Computed properties of Mg2PbGeN4 (Pmn21)

This crystal was modelled from Mg2SnGeN4 (Pmn21) by replacing Sn by Pb.

How was it computed?
The geometry is from r2SCAN (our DFT code, 500 eV cutoff) under symmetry constraints. Single-point runs followed with the hybrid HSE06 (our DFT code). Values from PBEsol (our DFT code) follow a separate relaxation.

Computing times, on virtual CPUs of a shared Intel Xeon server
Method | k-points | One run
r2SCAN (our DFT code) | 4×4×5 | 2.4 min on 1 CPU
PBEsol (our DFT code) | 4×4×5 | 91 s on 1 CPU
mBJ (VASP) | 4×4×5 | not given
HSE06 (our DFT code) | 2×3×3 | 2 min on 1 CPU
HSE12s (our DFT code) | 2×3×3 | 2.1 min on 1 CPU
One run is the wall time to compute the 16-atom cell from scratch, at fixed geometry with those k-points, plus any analysis of its bands, orbitals and charges, which differs between methods.

Spin-orbit coupling is left out of the properties listed below, though the crystal holds Pb.

Where are the atoms?
data_Mg2PbGeN4
_symmetry_space_group_name_H-M 'Pmn21'
_symmetry_Int_Tables_number 31
_cell_length_a 6.663
_cell_length_b 5.884
_cell_length_c 5.425
_cell_angle_alpha 90
_cell_angle_beta 90
_cell_angle_gamma 90
loop_
_atom_site_label
_atom_site_fract_x
_atom_site_fract_y
_atom_site_fract_z
N1 0 0.6351 0.9102
N2 0 0.3152 0.3491
N3 0.2234 0.1705 0.8854
Mg1 0.2513 0.166 0.5007
Ge1 0 0.329 0.0061
Pb1 0 0.6551 0.5037

What is known of its stability?
At 0 K, r2SCAN finds no imaginary vibration at the zone centre.

What does the calculation predict?
Band gap (eV): r2SCAN gives 1.05, HSE06 gives 1.82, PBEsol gives 0.70
Formation energy (eV/atom): r2SCAN gives −0.372, PBEsol gives −0.309
Volume per atom (Å³): r2SCAN gives 13.29, PBEsol gives 13.31
Bulk modulus (GPa): PBEsol gives 130

In r2SCAN the gap is direct; the valence edge is mainly N p. In VASP, PBEsol gives a formation energy of −0.354 eV/atom (while in our DFT code it gives −0.309 eV/atom). LDA in the program VASP disagrees on the formation energy, giving −0.514 eV/atom.